Crystal record: Mg3ZnGe4O12 (C2)

This crystal was built from MgGeO3 (C2/c) by replacing 25% of the Mg by Zn in an ordered pattern.

How was it computed?
The geometry is from PBEsol (Quantum ESPRESSO, 45 Ry cutoff) under symmetry constraints. Single-point runs followed with the hybrid HSE06@PBE (GPAW). Values from the machine-learned potential MACE-MPA-0 follow a separate relaxation.

Computing times, on virtual CPUs of a shared server
Method | k-points | One run
PBEsol (Quantum ESPRESSO) | 3×3×4 | 2.7 min on 4 CPUs
r2SCAN (VASP) | 3×3×4 | not given
HSE06@PBE (GPAW) | 2×2×2 | not given
MACE-MPA-0 | n/a | under 1 s on 1 CPU
One run is the wall time to compute the 20-atom cell from scratch, at fixed geometry with those k-points, plus any analysis of its bands, orbitals and charges, which differs between methods.

Where are the atoms?
data_Mg3ZnGe4O12
_symmetry_space_group_name_H-M 'C2'
_symmetry_Int_Tables_number 5
_cell_length_a 9.633
_cell_length_b 8.952
_cell_length_c 5.177
_cell_angle_alpha 90
_cell_angle_beta 100.67
_cell_angle_gamma 90
loop_
_atom_site_label
_atom_site_fract_x
_atom_site_fract_y
_atom_site_fract_z
O1 0.139 0.5706 0.3494
O2 0.1377 0.4297 0.8484
O3 0.3831 0.244 0.1329
O4 0.1181 0.2566 0.3651
O5 0.1155 0.9075 0.3795
O6 0.384 0.5904 0.1149
Zn1 0 0.0939 0.5
Mg1 0 0.9081 0
Mg2 0 0.7297 0.5
Mg3 0 0.2698 0
Ge1 0.1999 0.4053 0.5406
Ge2 0.1992 0.5952 0.0396

What is known of its stability?
At 0 K, MACE-MPA-0 finds no imaginary vibration in a supercell of 40 atoms.

What does the calculation predict?
Method | Band gap (eV) | Formation energy (eV/atom) | Volume per atom (Å³) | Bulk modulus (GPa)
PBEsol | 2.36 | −2.070 | 10.97 | n/a
HSE06@PBE | 4.28 | n/a | n/a | n/a
MACE-MPA-0 | n/a | −2.156 | 11.41 | 115

In PBEsol the gap is indirect; the valence edge is mainly O p; the conduction edge is mainly Ge s, O s and Mg s. The force field rigid-ion Morse disagrees on the bulk modulus, giving 61 GPa.